Relaxed structures from a DFT study of Be on In's site in In2O3 (Ia-3)

They can include metastable forms and reference structures, such as a clean host or a free molecule. Learned potentials proposed many of the starting structures, and made any amorphous part.

A periodic cell (BeIn63O96, charge -1), relaxed in r2SCAN:
160
Lattice="-10.1568 -10.1568 0 -10.1568 0 -10.1568 0 -10.1568 -10.1568" pbc="T T T"
In -20.233 -20.296 -20.241
O -11.529 -11.489 -19.335
O -14.253 -13.779 -18.98
O -16.569 -16.138 -18.9
In -13.039 -15.231 -17.785
In -12.339 -10.163 -17.761
In -15.235 -12.692 -17.424
Be -7.868 -10.487 -17.404
In -10.096 -7.66 -17.429
O -16.585 -14.253 -16.653
O -13.895 -11.114 -16.66
O -8.732 -9.34 -16.68
O -14.245 -16.621 -16.602
O -11.129 -11.591 -16.558
O -16.114 -18.725 -16.466
O -18.892 -16.615 -16.21
O -13.814 -13.882 -16.204
O -11.542 -8.816 -16.199
In -15.311 -20.284 -15.333
In -12.717 -17.43 -15.252
In -7.584 -7.996 -15.27
In -15.245 -15.247 -15.244
In -10.159 -15.243 -15.225
In -17.773 -13.034 -15.222
In -12.703 -12.353 -15.223
In -10.15 -10.162 -15.215
O -13.817 -18.972 -14.278
O -16.678 -16.567 -14.253
O -11.585 -13.897 -14.257
O -13.799 -8.804 -14.279
O -8.736 -11.5 -14.233
O -11.132 -16.67 -13.892
O -16.198 -13.801 -13.9
O -14.271 -11.571 -13.9
O -9.182 -8.721 -13.905
O -11.124 -6.497 -13.895
O -13.903 -16.205 -13.81
O -18.981 -14.259 -13.805
O -8.815 -14.254 -13.823
O -11.498 -11.127 -13.8
O -6.423 -9.214 -13.795
In -15.247 -17.784 -13.056
In -10.16 -12.701 -13.025
In -17.422 -15.228 -12.694
In -12.359 -15.242 -12.693
In -13.041 -10.149 -12.688
In -7.965 -10.148 -12.683
In -2.892 -10.131 -12.713
In -12.352 -5.069 -12.699
In -5.084 -12.672 -12.369
In -10.151 -7.61 -12.354
In -10.16 -17.782 -12.341
In -15.242 -12.681 -12.34
O -11.486 -19.366 -11.554
O -8.808 -16.201 -11.588
O -13.895 -14.264 -11.588
O -16.573 -11.113 -11.624
O -6.422 -11.115 -11.566
O -11.486 -9.177 -11.582
O -8.813 -6.042 -11.58
O -11.126 -13.819 -11.491
O -9.192 -11.577 -11.483
O -14.249 -8.718 -11.514
O -4.11 -8.724 -11.497
O -6.04 -6.512 -11.492
O -11.123 -3.644 -11.497
O -19.326 -11.577 -11.428
O -11.579 -16.582 -11.121
O -16.67 -13.902 -11.133
O -6.502 -13.871 -11.144
O -13.791 -11.486 -11.142
O -3.644 -11.484 -11.139
O -8.729 -8.807 -11.119
O -11.576 -6.406 -11.128
In -7.577 -17.426 -10.163
In -15.231 -15.228 -10.159
In -10.148 -15.241 -10.153
In -5.068 -15.215 -10.164
In -12.707 -13.032 -10.154
In -5.073 -10.151 -10.157
In -12.7 -7.95 -10.155
In -2.527 -7.976 -10.155
In -7.61 -7.263 -10.155
In -10.149 -5.065 -10.157
In -12.682 -2.859 -10.159
In -17.721 -12.316 -10.093
In -7.615 -12.347 -10.15
In -10.158 -10.15 -10.15
In -15.262 -10.13 -10.131
O -16.577 -8.731 -9.274
O -8.731 -13.885 -9.186
O -11.577 -11.497 -9.181
O -6.496 -8.808 -9.186
O -13.813 -6.405 -9.2
O -3.646 -6.437 -9.192
O -8.73 -3.715 -9.185
O -16.053 -11.719 -8.997
O -9.177 -16.665 -8.819
O -14.231 -13.851 -8.81
O -6.042 -11.573 -8.809
O -11.108 -8.725 -8.816
O -0.947 -8.74 -8.795
O -9.181 -6.491 -8.814
O -11.481 -14.266 -8.73
O -8.814 -11.122 -8.72
O -13.856 -9.177 -8.733
O -3.721 -9.198 -8.727
O -6.414 -6.039 -8.721
O -11.492 -4.097 -8.734
O -8.692 -0.94 -8.514
In -10.161 -12.695 -7.956
In -15.278 -7.641 -7.969
In -5.066 -7.614 -7.963
In -10.136 -2.534 -7.947
In -7.958 -15.236 -7.621
In -12.365 -10.154 -7.617
In -7.272 -10.149 -7.615
In -7.96 -5.066 -7.617
In -2.872 -5.076 -7.618
In -10.153 -7.615 -7.273
In -5.131 -2.49 -7.343
O -13.945 -11.134 -6.512
O -8.815 -9.189 -6.493
O -1.326 -6.061 -6.515
O -11.487 -6.046 -6.507
O -6.424 -4.056 -6.514
O -9.188 -13.815 -6.414
O -11.149 -11.581 -6.414
O -6.043 -8.724 -6.423
O -4.107 -6.493 -6.422
O -9.203 -3.67 -6.413
O -6.794 -1.196 -6.292
O -3.678 -3.713 -6.066
O -6.51 -11.488 -6.041
O -11.582 -8.818 -6.048
O -8.724 -6.419 -6.048
In -12.732 -12.346 -5.074
In -10.168 -10.155 -5.072
In -5.078 -10.147 -5.074
In -7.614 -7.954 -5.075
In -2.529 -7.267 -5.091
In 0 -5.081 -5.08
In -5.079 -5.048 -5.093
In -7.632 -2.83 -5.12
O -8.743 -11.493 -4.089
O -6.495 -6.397 -4.129
O -1.428 -3.726 -4.112
O -6.063 -3.606 -3.771
O -4.165 -1.386 -3.775
O -6.418 -9.164 -3.659
O -9.189 -8.731 -3.735
O -3.731 -6.025 -3.672
O -11.514 -11.129 -3.648
In -10.153 -12.68 -2.858
In -5.065 -7.598 -2.887
In -7.275 -5.058 -2.556
In -7.955 -10.147 -2.526
O -6.031 -6.453 -1.377
O -3.732 -4.08 -1.438
O -8.734 -8.809 -0.969

A periodic cell (BeIn63O96, charge +1), relaxed in r2SCAN:
160
Lattice="-10.1568 -10.1568 0 -10.1568 0 -10.1568 0 -10.1568 -10.1568" pbc="T T T"
O -11.585 -11.52 -19.345
O -14.274 -13.826 -18.975
O -16.581 -16.169 -18.896
In -13.08 -15.292 -17.79
In -12.371 -10.185 -17.788
O -8.531 -10.117 -17.508
In -10.225 -7.553 -17.546
In -15.249 -12.719 -17.438
O -16.414 -19.138 -16.696
O -13.904 -11.145 -16.657
O -14.346 -16.751 -16.576
O -16.591 -14.284 -16.638
O -11.183 -11.625 -16.562
O -18.892 -16.774 -16.286
O -11.407 -8.84 -16.253
O -13.823 -13.934 -16.216
In -12.703 -17.459 -15.254
In -10.162 -10.271 -15.256
In -15.237 -15.246 -15.234
In -17.773 -13.054 -15.22
In -12.739 -12.391 -15.211
In -15.244 -10.174 -15.234
In -7.505 -7.969 -15.24
In -10.138 -5.121 -15.236
O -13.814 -18.988 -14.274
O -16.659 -16.571 -14.266
O -11.59 -13.917 -14.267
O -8.726 -11.521 -14.29
O -13.769 -8.846 -14.313
O -9.139 -8.78 -14.076
O -11.141 -16.68 -13.903
O -16.201 -13.818 -13.866
O -14.278 -11.591 -13.875
O -11.094 -6.547 -13.924
O -13.894 -16.217 -13.824
O -18.966 -14.298 -13.817
O -8.813 -14.274 -13.823
O -11.503 -11.158 -13.809
O -6.38 -9.186 -13.813
In -15.215 -17.766 -13.026
In -10.155 -12.725 -13.041
In -17.419 -15.215 -12.667
In -12.368 -15.243 -12.697
In -13.036 -10.17 -12.687
In -7.934 -10.186 -12.737
In -2.882 -10.179 -12.699
In -12.341 -5.099 -12.704
In -10.161 -17.773 -12.366
In -5.069 -12.716 -12.359
In -10.131 -7.647 -12.403
In -15.247 -12.689 -12.32
O -11.525 -19.333 -11.598
O -8.816 -16.203 -11.606
O -13.902 -14.266 -11.575
O -6.406 -11.132 -11.601
O -11.462 -9.201 -11.613
O -8.811 -6.054 -11.593
O -11.14 -13.807 -11.503
O -9.171 -11.589 -11.526
O -16.575 -11.128 -11.513
O -14.222 -8.735 -11.524
O -4.121 -8.743 -11.5
O -6.042 -6.488 -11.501
O -11.117 -3.661 -11.493
O -19.322 -11.587 -11.373
O -8.708 -8.819 -11.216
O -11.56 -6.437 -11.154
O -11.589 -16.574 -11.133
O -16.674 -13.862 -11.063
O -6.499 -13.896 -11.138
O -13.837 -11.487 -11.089
O -3.652 -11.506 -11.121
In -7.602 -17.425 -10.196
In -10.157 -15.219 -10.188
In -12.7 -13.029 -10.156
In -7.609 -12.36 -10.171
In -10.138 -10.166 -10.183
In -5.082 -10.168 -10.159
In -0.051 -10.131 -10.173
In -12.68 -7.966 -10.162
In -2.575 -7.943 -10.181
In -7.618 -7.281 -10.172
In -15.232 -5.096 -10.172
In -10.151 -5.079 -10.167
In -12.707 -2.904 -10.161
In -15.249 -10.118 -10.112
In -5.09 -5.065 -10.145
In -17.723 -12.281 -10.033
O -16.556 -8.699 -9.347
O -8.738 -13.89 -9.196
O -11.558 -11.506 -9.194
O -6.515 -8.821 -9.2
O -13.823 -6.445 -9.195
O -3.666 -6.403 -9.188
O -8.751 -3.651 -9.155
O -9.195 -16.64 -8.862
O -14.304 -13.758 -8.822
O -6.046 -11.588 -8.819
O -8.808 -11.132 -8.752
O -11.09 -8.739 -8.837
O -1.016 -8.729 -8.839
O -9.184 -6.483 -8.827
O -11.512 -14.273 -8.739
O -13.854 -9.2 -8.714
O -3.744 -9.186 -8.73
O -6.429 -6.052 -8.735
O -11.521 -4.154 -8.741
O -16.374 -11.358 -8.578
O -9.001 -0.825 -8.476
In -10.148 -12.713 -7.966
In -15.307 -7.683 -7.987
In -5.091 -7.621 -7.961
In -10.239 -2.611 -7.914
In -7.953 -15.246 -7.643
In -12.32 -10.171 -7.62
In -7.276 -10.168 -7.623
In -7.964 -5.081 -7.617
In -2.901 -5.061 -7.623
Be -17.065 -10.416 -7.261
In -10.15 -7.631 -7.281
In -5.083 -2.515 -7.263
O -13.86 -11.138 -6.493
O -8.81 -9.208 -6.497
O -11.527 -6.072 -6.511
O -1.345 -6.05 -6.516
O -6.415 -4.115 -6.518
O -9.183 -13.886 -6.423
O -11.089 -11.609 -6.409
O -6.047 -8.751 -6.423
O -4.087 -6.524 -6.431
O -9.204 -3.684 -6.407
O -8.739 -6.439 -6.055
O -3.65 -3.744 -6.052
O -6.515 -11.519 -6.048
O -11.562 -8.839 -6.046
O -6.483 -1.339 -6.022
In -12.665 -12.381 -5.073
In -10.137 -10.174 -5.06
In -7.612 -7.976 -5.076
In -2.51 -7.309 -5.101
In -10.167 -5.109 -5.075
In -5.063 -5.094 -5.088
In -7.606 -2.9 -5.1
In -5.051 -0.033 -5.073
O -6.484 -6.436 -4.136
O -1.397 -3.767 -4.104
O -8.711 -11.519 -4.04
O -6.037 -3.664 -3.756
O -9.171 -8.748 -3.73
O -3.704 -6.071 -3.679
O -4.084 -1.45 -3.735
O -11.472 -11.15 -3.632
O -6.401 -9.204 -3.635
In -5.05 -7.623 -2.893
In -10.131 -12.707 -2.841
In -7.263 -5.084 -2.562
In -7.944 -10.152 -2.491
O -6.032 -6.477 -1.389
O -3.725 -4.124 -1.435
O -8.771 -8.815 -0.967

A periodic cell (BeIn63O96, charge +3), relaxed in r2SCAN:
160
Lattice="-10.1568 -10.1568 0 -10.1568 0 -10.1568 0 -10.1568 -10.1568" pbc="T T T"
O -11.402 -11.528 -19.329
O -14.272 -13.848 -18.974
O -16.593 -16.406 -18.876
In -13.073 -15.282 -17.76
In -12.328 -10.149 -17.761
In -15.235 -12.708 -17.437
In -10.11 -7.665 -17.428
Be -7.222 -9.996 -16.923
O -16.57 -14.302 -16.688
O -13.868 -11.142 -16.682
O -8.669 -9.389 -16.669
O -16.292 -18.978 -16.586
O -11.112 -11.589 -16.575
O -14.278 -16.711 -16.541
O -18.892 -16.639 -16.214
O -13.807 -13.911 -16.211
O -11.498 -8.826 -16.21
In -12.682 -17.43 -15.21
In -15.227 -15.241 -15.236
In -10.147 -15.247 -15.2
In -17.775 -13.043 -15.246
In -12.691 -12.369 -15.232
In -10.101 -10.183 -15.227
In -5.061 -10.146 -15.181
In -7.626 -7.948 -15.173
O -16.642 -16.582 -14.268
O -11.573 -13.89 -14.253
O -13.787 -8.807 -14.305
O -13.807 -18.965 -14.247
O -8.701 -11.493 -14.216
O -11.13 -16.651 -13.887
O -16.203 -13.819 -13.918
O -14.241 -11.567 -13.918
O -9.176 -8.733 -13.881
O -11.114 -6.507 -13.894
O -13.891 -16.193 -13.796
O -18.969 -14.27 -13.811
O -8.809 -14.256 -13.8
O -11.465 -11.133 -13.834
O -6.407 -9.181 -13.784
In -15.217 -17.763 -13.01
In -10.144 -12.694 -13.01
In -12.978 -10.126 -12.761
In -17.427 -15.272 -12.729
In -12.352 -15.22 -12.686
In -2.9 -10.156 -12.69
In -12.348 -5.082 -12.7
In -7.939 -10.152 -12.649
In -10.159 -17.737 -12.369
In -15.174 -12.735 -12.423
In -5.067 -12.711 -12.315
In -10.149 -7.612 -12.344
O -11.529 -19.282 -11.628
O -8.84 -16.184 -11.588
O -13.885 -14.262 -11.55
O -16.546 -11.159 -11.608
O -6.394 -11.143 -11.557
O -11.485 -9.183 -11.573
O -8.806 -6.024 -11.564
O -11.132 -13.797 -11.48
O -9.175 -11.577 -11.468
O -14.23 -8.699 -11.538
O -4.108 -8.732 -11.472
O -6.044 -6.501 -11.482
O -11.099 -3.631 -11.49
O -19.345 -11.534 -11.426
O -16.63 -13.937 -11.181
O -13.764 -11.506 -11.193
O -11.585 -16.562 -11.111
O -6.493 -13.935 -11.091
O -3.609 -11.492 -11.083
O -8.729 -8.797 -11.103
O -11.577 -6.402 -11.124
In -17.786 -12.464 -10.376
In -10.27 -20.26 -10.277
In -15.111 -10.168 -10.312
In -7.695 -17.393 -10.183
In -12.673 -7.946 -10.157
In -10.15 -5.067 -10.171
In -12.694 -2.903 -10.158
In -10.185 -15.213 -10.137
In -12.693 -13.018 -10.141
In -7.61 -12.367 -10.134
In -10.147 -10.153 -10.136
In -5.072 -10.149 -10.13
In -2.561 -7.914 -10.146
In -7.609 -7.261 -10.137
In -15.234 -5.138 -10.147
In -5.071 -5.071 -10.143
O -8.732 -13.916 -9.167
O -11.588 -11.478 -9.167
O -16.735 -9.088 -9.194
O -6.488 -8.794 -9.165
O -13.836 -6.476 -9.154
O -3.655 -6.364 -9.158
O -8.754 -3.529 -9.127
O -16.456 -11.421 -8.875
O -9.212 -16.664 -8.815
O -14.387 -13.65 -8.823
O -6.039 -11.576 -8.806
O -13.949 -9.237 -8.764
O -0.929 -8.765 -8.832
O -11.139 -8.711 -8.802
O -9.179 -6.416 -8.799
O -11.541 -14.236 -8.715
O -8.815 -11.135 -8.71
O -3.699 -9.16 -8.718
O -6.421 -6.008 -8.714
O -11.536 -4.167 -8.75
O -17.339 -10.256 -8.553
In -10.154 -12.693 -7.937
In -15.214 -7.699 -7.877
In -5.077 -7.6 -7.939
In -10.303 -2.702 -7.855
In -7.956 -15.269 -7.615
In -7.275 -10.154 -7.608
In -12.348 -10.15 -7.605
In -7.938 -5.054 -7.582
In -2.896 -5.04 -7.588
In -10.154 -7.596 -7.268
In -5.104 -2.474 -7.189
O -13.923 -11.093 -6.488
O -8.817 -9.176 -6.49
O -1.331 -6.063 -6.526
O -11.5 -6.036 -6.491
O -6.423 -4.029 -6.477
O -9.184 -13.836 -6.412
O -11.134 -11.579 -6.396
O -6.04 -8.732 -6.412
O -4.115 -6.471 -6.409
O -9.182 -3.669 -6.388
O -6.604 -1.209 -6.111
O -6.497 -11.509 -6.043
O -11.584 -8.812 -6.04
O -8.722 -6.41 -6.041
O -3.664 -3.704 -6.041
In -12.684 -12.348 -5.057
In -5.063 -10.158 -5.101
In -10.154 -10.146 -5.065
In -7.605 -7.95 -5.081
In -2.514 -7.268 -5.1
In -5.071 -5.055 -5.056
In -0.006 -5.092 -5.087
In -7.617 -2.841 -5.052
O -8.724 -11.499 -4.06
O -6.501 -6.398 -4.105
O -1.424 -3.744 -4.105
O -6.392 -9.18 -3.653
O -9.171 -8.721 -3.716
O -3.726 -6.043 -3.659
O -6.044 -3.625 -3.726
O -4.107 -1.434 -3.718
O -11.487 -11.118 -3.624
In -10.163 -12.702 -2.899
In -5.065 -7.597 -2.917
In -7.93 -10.125 -2.557
In -7.274 -5.068 -2.536
O -3.73 -4.131 -1.408
O -6.074 -6.56 -1.323
O -8.728 -8.831 -0.933

A periodic cell (BeIn63O96, atomic moments summing to 0.9 μB), relaxed in r2SCAN:
160
Lattice="-10.1568 -10.1568 0 -10.1568 0 -10.1568 0 -10.1568 -10.1568" pbc="T T T"
In -20.243 -20.298 -20.243
O -11.521 -11.495 -19.332
O -14.254 -13.794 -18.978
O -16.57 -16.175 -18.901
In -13.034 -15.232 -17.78
In -12.34 -10.167 -17.759
In -15.238 -12.701 -17.426
Be -7.885 -10.499 -17.392
In -10.108 -7.66 -17.427
O -16.584 -14.27 -16.656
O -13.892 -11.13 -16.66
O -8.722 -9.341 -16.674
O -14.257 -16.649 -16.591
O -11.123 -11.594 -16.557
O -16.118 -18.734 -16.494
O -18.896 -16.623 -16.209
O -13.815 -13.9 -16.202
O -11.538 -8.82 -16.197
In -15.301 -20.298 -15.309
In -7.604 -7.996 -15.257
In -12.707 -17.439 -15.237
In -15.246 -15.25 -15.236
In -10.16 -15.249 -15.221
In -17.778 -13.041 -15.223
In -12.699 -12.364 -15.224
In -15.233 -10.157 -15.232
In -10.153 -10.166 -15.212
In -10.16 -5.086 -15.234
O -13.826 -18.978 -14.278
O -16.677 -16.581 -14.255
O -11.585 -13.904 -14.255
O -13.797 -8.812 -14.28
O -8.727 -11.504 -14.241
O -11.132 -16.675 -13.887
O -16.203 -13.813 -13.896
O -14.267 -11.579 -13.897
O -9.185 -8.73 -13.902
O -11.124 -6.503 -13.894
O -13.901 -16.211 -13.81
O -18.981 -14.266 -13.803
O -8.815 -14.261 -13.818
O -11.492 -11.136 -13.8
O -6.427 -9.218 -13.812
In -15.247 -17.786 -13.049
In -10.157 -12.709 -13.023
In -17.429 -15.234 -12.69
In -12.36 -15.246 -12.69
In -13.031 -10.152 -12.697
In -7.962 -10.156 -12.679
In -2.889 -10.138 -12.704
In -12.351 -5.073 -12.697
In -5.083 -12.679 -12.362
In -10.149 -7.613 -12.353
In -10.161 -17.786 -12.338
In -15.239 -12.691 -12.347
O -11.485 -19.364 -11.551
O -8.812 -16.208 -11.582
O -13.897 -14.267 -11.58
O -16.571 -11.118 -11.602
O -6.419 -11.12 -11.566
O -11.482 -9.184 -11.582
O -8.813 -6.046 -11.575
O -11.127 -13.823 -11.489
O -9.188 -11.584 -11.485
O -14.239 -8.712 -11.516
O -4.109 -8.727 -11.496
O -6.045 -6.512 -11.492
O -11.121 -3.647 -11.493
O -19.329 -11.574 -11.427
O -11.581 -16.585 -11.117
O -16.668 -13.895 -11.124
O -6.502 -13.884 -11.14
O -13.794 -11.489 -11.141
O -3.643 -11.489 -11.133
O -8.726 -8.812 -11.12
O -11.572 -6.409 -11.128
In -7.597 -17.431 -10.158
In -12.701 -13.034 -10.157
In -5.072 -10.155 -10.151
In -15.227 -10.127 -10.166
In -12.68 -7.952 -10.156
In -2.53 -7.974 -10.151
In -10.148 -5.069 -10.155
In -5.08 -5.077 -10.157
In -12.68 -2.864 -10.157
In -10.154 -15.244 -10.149
In -7.615 -12.356 -10.146
In -17.744 -12.324 -10.108
In -10.153 -10.157 -10.149
In -7.613 -7.27 -10.149
O -16.571 -8.761 -9.255
O -8.733 -13.897 -9.181
O -11.579 -11.5 -9.18
O -6.494 -8.811 -9.181
O -13.803 -6.407 -9.197
O -3.649 -6.426 -9.186
O -8.729 -3.716 -9.182
O -16.051 -11.703 -8.974
O -9.179 -16.671 -8.814
O -14.261 -13.82 -8.812
O -6.042 -11.579 -8.809
O -11.107 -8.731 -8.813
O -0.947 -8.745 -8.794
O -9.183 -6.493 -8.809
O -11.497 -14.267 -8.727
O -8.814 -11.131 -8.719
O -13.856 -9.181 -8.74
O -3.719 -9.193 -8.723
O -6.416 -6.039 -8.716
O -11.491 -4.102 -8.73
O -8.672 -0.949 -8.516
In -10.162 -12.7 -7.952
In -15.242 -7.63 -7.986
In -5.07 -7.616 -7.956
In -10.138 -2.542 -7.943
In -7.962 -15.245 -7.617
In -12.36 -10.158 -7.615
In -7.272 -10.156 -7.612
In -7.962 -5.072 -7.613
In -2.878 -5.076 -7.613
In -10.151 -7.621 -7.269
In -5.121 -2.502 -7.297
O -13.948 -11.131 -6.507
O -8.815 -9.195 -6.489
O -11.496 -6.053 -6.501
O -1.331 -6.063 -6.514
O -6.425 -4.054 -6.505
O -9.19 -13.823 -6.413
O -11.152 -11.585 -6.411
O -6.043 -8.732 -6.418
O -4.11 -6.492 -6.417
O -9.2 -3.672 -6.409
O -6.781 -1.189 -6.301
O -3.674 -3.718 -6.059
O -6.508 -11.501 -6.039
O -11.585 -8.823 -6.044
O -8.726 -6.423 -6.044
In -12.722 -12.349 -5.067
In -10.165 -10.16 -5.068
In -7.614 -7.96 -5.072
In -2.529 -7.271 -5.088
In -5.079 -5.056 -5.081
In -7.635 -2.841 -5.111
O -8.741 -11.5 -4.082
O -6.497 -6.402 -4.121
O -1.428 -3.731 -4.107
O -6.064 -3.61 -3.766
O -4.159 -1.398 -3.769
O -6.414 -9.174 -3.653
O -9.187 -8.737 -3.726
O -3.732 -6.032 -3.666
O -11.512 -11.13 -3.643
In -10.155 -12.686 -2.857
In -5.066 -7.604 -2.891
In -7.953 -10.152 -2.527
In -7.278 -5.067 -2.55
O -6.038 -6.479 -1.362
O -3.731 -4.088 -1.435
O -8.723 -8.816 -0.956
In -5.067 -5.065 -0.012

A periodic cell (BeIn63O96, charge +2, atomic moments summing to 0.9 μB), relaxed in r2SCAN:
160
Lattice="-10.1568 -10.1568 0 -10.1568 0 -10.1568 0 -10.1568 -10.1568" pbc="T T T"
In -15.224 -15.225 -20.308
O -11.403 -11.499 -19.292
O -14.25 -13.795 -18.964
O -16.576 -16.18 -18.879
O -8.332 -10.113 -17.894
In -13.085 -15.286 -17.772
In -12.351 -10.146 -17.757
In -10.255 -7.516 -17.511
In -15.245 -12.698 -17.426
O -8.889 -9.327 -16.909
O -16.297 -19.145 -16.735
O -13.882 -11.138 -16.651
O -14.327 -16.734 -16.57
O -16.581 -14.263 -16.643
O -11.129 -11.565 -16.534
O -18.892 -16.713 -16.258
O -13.813 -13.921 -16.207
O -11.518 -8.791 -16.209
In -7.522 -8.01 -15.301
In -12.699 -17.441 -15.245
In -10.153 -15.258 -15.202
In -15.238 -15.246 -15.239
In -17.764 -13.033 -15.212
In -12.736 -12.38 -15.198
In -15.234 -10.149 -15.224
In -10.129 -5.097 -15.214
In -10.249 -10.169 -15.134
O -13.805 -18.977 -14.268
O -16.655 -16.601 -14.294
O -11.578 -13.896 -14.259
O -8.75 -11.475 -14.292
O -13.786 -8.819 -14.273
O -9.145 -8.727 -14.008
O -11.137 -16.661 -13.897
O -16.191 -13.822 -13.876
O -14.276 -11.573 -13.88
O -6.389 -9.199 -13.854
O -11.102 -6.516 -13.899
O -13.892 -16.206 -13.817
O -18.953 -14.274 -13.8
O -8.808 -14.244 -13.8
O -11.532 -11.155 -13.759
In -15.221 -17.772 -13.041
In -10.147 -12.707 -13.022
In -17.407 -15.246 -12.701
In -12.363 -15.228 -12.695
In -7.926 -10.157 -12.719
In -2.882 -10.159 -12.699
In -13.052 -10.14 -12.663
In -12.336 -5.073 -12.686
In -10.152 -17.734 -12.364
In -10.126 -7.611 -12.374
In -15.213 -12.701 -12.348
In -5.054 -12.693 -12.336
O -11.527 -19.295 -11.616
O -8.816 -16.182 -11.596
O -13.884 -14.256 -11.57
O -6.384 -11.111 -11.592
O -11.463 -9.176 -11.597
O -8.798 -6.02 -11.565
O -11.134 -13.791 -11.492
O -9.156 -11.564 -11.519
O -16.548 -11.133 -11.542
O -14.231 -8.706 -11.494
O -4.122 -8.731 -11.494
O -6.037 -6.499 -11.505
O -11.091 -3.619 -11.466
O -19.291 -11.55 -11.319
O -8.703 -8.794 -11.183
O -11.586 -16.556 -11.124
O -16.648 -13.9 -11.101
O -6.486 -13.874 -11.117
O -13.829 -11.483 -11.09
O -3.601 -11.47 -11.078
O -11.553 -6.4 -11.13
In -10.231 -20.24 -10.236
In -7.616 -17.39 -10.175
In -15.22 -15.235 -10.156
In -10.159 -15.199 -10.172
In -7.603 -12.341 -10.157
In -10.133 -10.144 -10.17
In -12.667 -7.941 -10.151
In -2.577 -7.926 -10.177
In -7.607 -7.261 -10.153
In -10.138 -5.052 -10.16
In -12.687 -13.012 -10.145
In -17.659 -12.347 -10.13
In -15.229 -10.122 -10.126
In -5.078 -10.145 -10.141
In -12.678 -2.871 -10.144
O -16.583 -8.721 -9.337
O -8.732 -13.876 -9.182
O -11.554 -11.482 -9.183
O -6.506 -8.797 -9.174
O -13.819 -6.427 -9.188
O -3.654 -6.394 -9.171
O -8.747 -3.521 -9.087
O -9.204 -16.626 -8.846
O -14.303 -13.751 -8.828
O -6.043 -11.568 -8.806
O -11.08 -8.707 -8.823
O -0.988 -8.736 -8.836
O -9.173 -6.419 -8.804
O -11.51 -14.25 -8.726
O -8.804 -11.112 -8.742
O -13.853 -9.192 -8.722
O -3.725 -9.173 -8.721
O -6.419 -6.022 -8.73
O -11.526 -4.147 -8.732
O -16.371 -11.386 -8.632
In -10.14 -12.693 -7.952
In -15.277 -7.67 -7.985
In -5.085 -7.604 -7.941
In -10.291 -2.674 -7.834
In -7.953 -15.229 -7.624
In -12.313 -10.152 -7.611
In -7.276 -10.149 -7.606
In -7.943 -5.059 -7.59
In -2.898 -5.04 -7.611
Be -16.897 -10.414 -7.322
In -10.144 -7.604 -7.266
In -5.071 -2.531 -7.261
O -13.855 -11.142 -6.501
O -8.807 -9.186 -6.476
O -11.514 -6.046 -6.5
O -1.352 -6.007 -6.489
O -6.418 -4.083 -6.49
O -9.178 -13.853 -6.405
O -11.082 -11.588 -6.394
O -6.042 -8.732 -6.405
O -4.103 -6.489 -6.416
O -9.195 -3.675 -6.37
O -6.487 -1.312 -6.066
O -6.509 -11.494 -6.031
O -11.562 -8.821 -6.038
O -8.728 -6.419 -6.042
O -3.646 -3.729 -6.037
In -12.65 -12.371 -5.065
In -15.182 -10.184 -5.073
In -7.604 -7.954 -5.06
In -2.54 -7.261 -5.069
In -5.071 -5.065 -5.064
In -7.606 -2.851 -5.072
In -10.134 -10.151 -5.045
O -6.493 -6.404 -4.111
O -1.389 -3.744 -4.078
O -8.702 -11.501 -4.007
O -9.163 -8.728 -3.707
O -6.039 -3.621 -3.738
O -4.067 -1.438 -3.72
O -11.458 -11.13 -3.614
O -6.395 -9.175 -3.618
O -3.718 -6.035 -3.648
In -5.059 -7.596 -2.87
In -10.12 -12.687 -2.833
In -7.925 -10.125 -2.488
In -7.259 -5.053 -2.541
O -6.034 -6.457 -1.357
O -3.707 -4.088 -1.413
O -8.762 -8.798 -0.947

A periodic cell (BeIn31O48, charge -1), relaxed in r2SCAN:
80
Lattice="0 0 -10.1568 0 10.1568 0 10.1568 0 0" pbc="T T T"
In 0.024 0.026 -10.136
In 7.605 2.204 -10.138
In 2.532 2.841 -10.101
In 5.08 5.055 -10.117
In 10.15 5.079 -10.131
In 7.626 7.279 -10.112
In 5.056 10.153 -10.106
O 6.495 3.737 -9.151
O 1.427 6.443 -9.159
O 8.788 8.825 -9.172
O 3.489 1.203 -9.057
O 9.179 1.44 -8.808
O 0.964 3.669 -8.796
O 6.008 6.544 -8.784
O 6.4 0.972 -8.716
O 3.736 4.048 -8.703
O 8.815 6.065 -8.705
O 3.979 8.844 -8.722
O 1.447 9.305 -8.743
Be 2.811 10.037 -8.292
In 5.05 2.491 -7.887
In 0.066 7.662 -7.941
In 7.976 0.012 -7.601
In 2.201 5.061 -7.583
In 7.279 5.099 -7.576
In 0.06 2.494 -7.243
In 5.032 7.669 -7.231
O 1.404 0.943 -6.563
O 8.845 4.102 -6.491
O 3.749 5.996 -6.491
O 6.469 9.191 -6.495
O 6.093 3.685 -6.403
O 0.988 6.51 -6.398
O 9.223 8.728 -6.417
O 4.274 1.537 -6.254
O 8.743 1.331 -6.034
O 1.449 3.738 -6.021
O 6.507 6.433 -6.014
O 3.759 8.726 -5.907
In 2.584 2.121 -5.15
In 7.627 2.869 -5.066
In 0.02 5.069 -5.067
In 5.086 5.058 -5.056
In 7.638 7.971 -5.065
In 5.071 10.142 -5.08
In 0.089 10.152 -5.128
In 2.577 7.268 -5.045
O 6.535 1.331 -4.064
O 3.652 3.71 -4.083
O 8.744 6.415 -4.093
O 1.435 8.798 -4.074
O 0.99 1.421 -3.74
O 9.195 3.656 -3.719
O 4.133 6.458 -3.682
O 6.083 8.718 -3.692
O 8.847 9.198 -3.655
O 3.753 0.939 -3.599
O 6.425 4.097 -3.617
O 1.354 6.036 -3.627
In 5.07 2.512 -2.872
In 0.006 7.622 -2.872
In 2.891 5.036 -2.521
In 7.966 5.078 -2.522
In 2.206 10.148 -2.534
In 7.29 10.147 -2.521
In 0.015 2.534 -2.204
In 5.102 7.6 -2.17
O 8.819 0.976 -1.407
O 1.339 4.105 -1.39
O 6.433 6.034 -1.38
O 3.75 9.164 -1.395
O 6.029 1.409 -1.299
O 4.106 3.612 -1.292
O 9.194 6.509 -1.319
O 0.972 8.73 -1.317
O 1.433 1.344 -0.975
O 8.732 3.737 -0.952
O 3.663 6.395 -0.929
O 6.506 8.814 -0.91
In 2.546 7.95 0
